Computed properties of Pt5Se2S2 (Pc)

Pt5Se2S2 was modelled from Pt5Se4 (P21/c) by replacing 50% of the Se by S in an ordered pattern.

r2SCAN: meta-GGA DFT (our DFT code), gave the structure
HSE06: hybrid DFT (our DFT code), at the r2SCAN geometry
PBEsol: plane-wave DFT (our DFT code), relaxed for itself

Computing times, on virtual CPUs of a shared AMD EPYC server
Method | k-points | One run
r2SCAN (our DFT code) | 5×7×3 | 3 min on 2 CPUs
r2SCAN (VASP) | 5×7×3 | not given
PBEsol (our DFT code) | 5×7×3 | 3.4 min on 1 CPU
MS-PBEl (VASP) | 5×7×3 | not given
r2SCAN+SOC (our DFT code) | 5×7×3 | 3.3 min on 6 CPUs
HSE06 (our DFT code) | 5×7×3 | 4.9 min on 12 CPUs
One run is the wall time to compute the 18-atom cell from scratch, at fixed geometry with those k-points, plus any analysis of its bands, orbitals and charges, which differs between methods.

The formation energy's elemental references include the S8 molecule. HSE06 tends to make a metal's bands too wide and its moments too large, so a GGA is often nearer to measurement. The density of states is a broadened average over interpolated bands, and can be 20% or more from the value at the Fermi level itself. The k-mesh alone can make changes of about 3% in the density of states, so its trend here is hardly resolved.

data_Pt5Se2S2
_symmetry_space_group_name_H-M 'Pc'
_symmetry_Int_Tables_number 7
_cell_length_a 6.517
_cell_length_b 4.571
_cell_length_c 10.998
_cell_angle_alpha 90
_cell_angle_beta 101.59
_cell_angle_gamma 90
loop_
_atom_site_label
_atom_site_fract_x
_atom_site_fract_y
_atom_site_fract_z
Se1 0.0869 0.6127 0.3603
S1 0.9096 0.1175 0.1345
S2 0.4933 0.2158 0.3583
Se2 0.5135 0.7031 0.1463
Pt1 0.9982 0.2436 0.504
Pt2 0.2184 0.3938 0.1742
Pt3 0.7728 0.0757 0.8253
Pt4 0.3356 0.073 0.9993
Pt5 0.6716 0.5854 0.4979

At 0 K, the machine-learned potential PET-MAD-S 1.6 finds no imaginary vibration in a supercell of 72 atoms. Its r2SCAN energy of mixing from Pt5Se4 and Pt5S4 in the P21/c structure is +5 meV/atom.

Property | r2SCAN | HSE06 | PBEsol
Formation energy (eV/atom) | −0.397 | n/a | −0.351
Volume per atom (Å³) | 17.83 | n/a | 17.41
Density of states within 0.4 eV of E_F (states/eV per atom) | 0.30 | 0.24 | 0.32

It has no band gap in r2SCAN. It has none in HSE06 either.